Relaxed structures: Y2Sc3InN6

In Y2Sc3InN6, one In atom in 4 was replaced by Si or Cd. All runs used one cell of 48 atoms, in which the atoms and the lattice relaxed.

Y2Sc3InN6 (Pmmm), relaxed in r2SCAN:
{"group": "Pmmm", "cell": {"a": 3.3, "b": 4.667, "c": 9.921}, "sites": [["In", "1f", 0.5, 0.5, 0], ["N", "1b", 0.5, 0, 0], ["N", "1g", 0, 0.5, 0.5], ["N", "2r", 0, 0.5, 0.1796], ["N", "2s", 0.5, 0, 0.3445], ["Sc", "1c", 0, 0, 0.5], ["Sc", "2t", 0.5, 0.5, 0.3413], ["Y", "2q", 0, 0, 0.1719]]}

Y2Sc3InN6 (Pmmm), relaxed in PBEsol:
{"group": "Pmmm", "cell": {"a": 3.279, "b": 4.633, "c": 9.861}, "sites": [["In", "1f", 0.5, 0.5, 0], ["N", "1b", 0.5, 0, 0], ["N", "1g", 0, 0.5, 0.5], ["N", "2r", 0, 0.5, 0.1814], ["N", "2s", 0.5, 0, 0.3444], ["Sc", "1c", 0, 0, 0.5], ["Sc", "2t", 0.5, 0.5, 0.3416], ["Y", "2q", 0, 0, 0.1721]]}

Y2Sc3InN6 (Pmmm), relaxed in r2SCAN+D3(BJ)-ATM:
{"group": "Pmmm", "cell": {"a": 3.292, "b": 4.655, "c": 9.897}, "sites": [["In", "1f", 0.5, 0.5, 0], ["N", "1b", 0.5, 0, 0], ["N", "1g", 0, 0.5, 0.5], ["N", "2r", 0, 0.5, 0.1796], ["N", "2s", 0.5, 0, 0.3445], ["Sc", "1c", 0, 0, 0.5], ["Sc", "2t", 0.5, 0.5, 0.3413], ["Y", "2q", 0, 0, 0.1719]]}

Si substituting for In in Y2Sc3InN6 (Pmmm), 1 in 4, relaxed in r2SCAN:
{"group": "Fmm2", "cell": {"a": 9.259, "b": 19.866, "c": 13.254}, "sites": [["In", "4a", 0, 0, 0.1267], ["In", "4a", 0, 0, 0.3789], ["In", "4a", 0, 0, 0.8883], ["N", "8c", 0, 0.0762, 0.7519], ["N", "8c", 0, 0.0836, 0.0055], ["N", "8c", 0, 0.0849, 0.2401], ["N", "8c", 0, 0.1029, 0.4892], ["N", "8c", 0, 0.2467, 0.9962], ["N", "8c", 0, 0.2484, 0.7465], ["N", "8d", 0.1821, 0, 0.6262], ["N", "8d", 0.2415, 0, 0.3762], ["N", "16e", 0.2461, 0.1714, 0.872], ["N", "16e", 0.2486, 0.1719, 0.6232], ["Sc", "8b", 0.25, 0.25, 0.2465], ["Sc", "8b", 0.25, 0.25, 0.4968], ["Sc", "8c", 0, 0.1691, 0.1223], ["Sc", "8c", 0, 0.1706, 0.8736], ["Sc", "8c", 0, 0.1733, 0.373], ["Sc", "8c", 0, 0.1736, 0.6166], ["Si", "4a", 0, 0, 0.6734], ["Y", "16e", 0.238, 0.0855, 0.5009], ["Y", "16e", 0.2489, 0.0865, 0.7502]]}

Si substituting for In in Y2Sc3InN6 (Pmmm), 1 in 4, relaxed in PBEsol:
{"group": "Fmm2", "cell": {"a": 9.205, "b": 19.713, "c": 13.152}, "sites": [["In", "4a", 0, 0, 0.1271], ["In", "4a", 0, 0, 0.3815], ["In", "4a", 0, 0, 0.8872], ["N", "8c", 0, 0.0776, 0.7494], ["N", "8c", 0, 0.0848, 0.0048], ["N", "8c", 0, 0.086, 0.2407], ["N", "8c", 0, 0.1022, 0.4905], ["N", "8c", 0, 0.2471, 0.9963], ["N", "8c", 0, 0.2483, 0.7469], ["N", "8d", 0.1852, 0, 0.6256], ["N", "8d", 0.243, 0, 0.3758], ["N", "16e", 0.2465, 0.1713, 0.8721], ["N", "16e", 0.2489, 0.172, 0.6233], ["Sc", "8b", 0.25, 0.25, 0.2469], ["Sc", "8b", 0.25, 0.25, 0.4974], ["Sc", "8c", 0, 0.1698, 0.1225], ["Sc", "8c", 0, 0.1705, 0.8736], ["Sc", "8c", 0, 0.1727, 0.6178], ["Sc", "8c", 0, 0.1732, 0.3731], ["Si", "4a", 0, 0, 0.6707], ["Y", "16e", 0.2395, 0.0857, 0.5007], ["Y", "16e", 0.2496, 0.0865, 0.75]]}

Si substituting for In in Y2Sc3InN6 (Pmmm), 1 in 4, relaxed in r2SCAN+D3(BJ)-ATM:
{"group": "Fmm2", "cell": {"a": 9.238, "b": 19.806, "c": 13.215}, "sites": [["In", "4a", 0, 0, 0.1268], ["In", "4a", 0, 0, 0.3799], ["In", "4a", 0, 0, 0.8879], ["N", "8c", 0, 0.0765, 0.7511], ["N", "8c", 0, 0.0837, 0.0053], ["N", "8c", 0, 0.0849, 0.2403], ["N", "8c", 0, 0.1023, 0.4891], ["N", "8c", 0, 0.2469, 0.9963], ["N", "8c", 0, 0.2484, 0.7465], ["N", "8d", 0.1827, 0, 0.6261], ["N", "8d", 0.2422, 0, 0.3761], ["N", "16e", 0.2461, 0.1714, 0.8721], ["N", "16e", 0.2487, 0.1719, 0.6233], ["Sc", "8b", 0.25, 0.25, 0.2466], ["Sc", "8b", 0.25, 0.25, 0.497], ["Sc", "8c", 0, 0.1694, 0.1224], ["Sc", "8c", 0, 0.1706, 0.8736], ["Sc", "8c", 0, 0.1732, 0.373], ["Sc", "8c", 0, 0.1732, 0.617], ["Si", "4a", 0, 0, 0.6727], ["Y", "16e", 0.2385, 0.0855, 0.5009], ["Y", "16e", 0.2492, 0.0865, 0.7501]]}

Cd substituting for In in Y2Sc3InN6 (Pmmm), 1 in 4, relaxed in r2SCAN:
{"group": "Fmmm", "cell": {"a": 9.314, "b": 13.217, "c": 19.907}, "sites": [["Cd", "4a", 0, 0, 0], ["In", "4b", 0, 0, 0.5], ["In", "8h", 0, 0.2493, 0], ["N", "8e", 0.25, 0.25, 0], ["N", "8g", 0.2401, 0, 0.5], ["N", "16j", 0.25, 0.25, 0.1728], ["N", "16m", 0, 0.124, 0.2503], ["N", "16m", 0, 0.1262, 0.4086], ["N", "16m", 0, 0.1289, 0.0932], ["N", "16n", 0.2496, 0, 0.1722], ["Sc", "8i", 0, 0, 0.1707], ["Sc", "8i", 0, 0, 0.3293], ["Sc", "16k", 0.25, 0.1253, 0.25], ["Sc", "16m", 0, 0.2497, 0.3296], ["Y", "32p", 0.2491, 0.1246, 0.0857]]}

Cd substituting for In in Y2Sc3InN6 (Pmmm), 1 in 4, relaxed in PBEsol:
{"group": "Fmmm", "cell": {"a": 9.243, "b": 13.133, "c": 19.788}, "sites": [["Cd", "4a", 0, 0, 0], ["In", "4b", 0, 0, 0.5], ["In", "8h", 0, 0.2493, 0], ["N", "8e", 0.25, 0.25, 0], ["N", "8g", 0.241, 0, 0.5], ["N", "16j", 0.25, 0.25, 0.1728], ["N", "16m", 0, 0.1241, 0.2502], ["N", "16m", 0, 0.1261, 0.4077], ["N", "16m", 0, 0.1287, 0.094], ["N", "16n", 0.2496, 0, 0.1722], ["Sc", "8i", 0, 0, 0.1707], ["Sc", "8i", 0, 0, 0.3292], ["Sc", "16k", 0.25, 0.1253, 0.25], ["Sc", "16m", 0, 0.2496, 0.3293], ["Y", "32p", 0.249, 0.1246, 0.0858]]}

Cd substituting for In in Y2Sc3InN6 (Pmmm), 1 in 4, relaxed in r2SCAN+D3(BJ)-ATM:
{"group": "Fmmm", "cell": {"a": 9.292, "b": 13.183, "c": 19.857}, "sites": [["Cd", "4a", 0, 0, 0], ["In", "4b", 0, 0, 0.5], ["In", "8h", 0, 0.2493, 0], ["N", "8e", 0.25, 0.25, 0], ["N", "8g", 0.2403, 0, 0.5], ["N", "16j", 0.25, 0.25, 0.1728], ["N", "16m", 0, 0.124, 0.2503], ["N", "16m", 0, 0.1261, 0.4086], ["N", "16m", 0, 0.1289, 0.0932], ["N", "16n", 0.2496, 0, 0.1722], ["Sc", "8i", 0, 0, 0.1706], ["Sc", "8i", 0, 0, 0.3293], ["Sc", "16k", 0.25, 0.1253, 0.25], ["Sc", "16m", 0, 0.2497, 0.3296], ["Y", "32p", 0.2491, 0.1246, 0.0857]]}
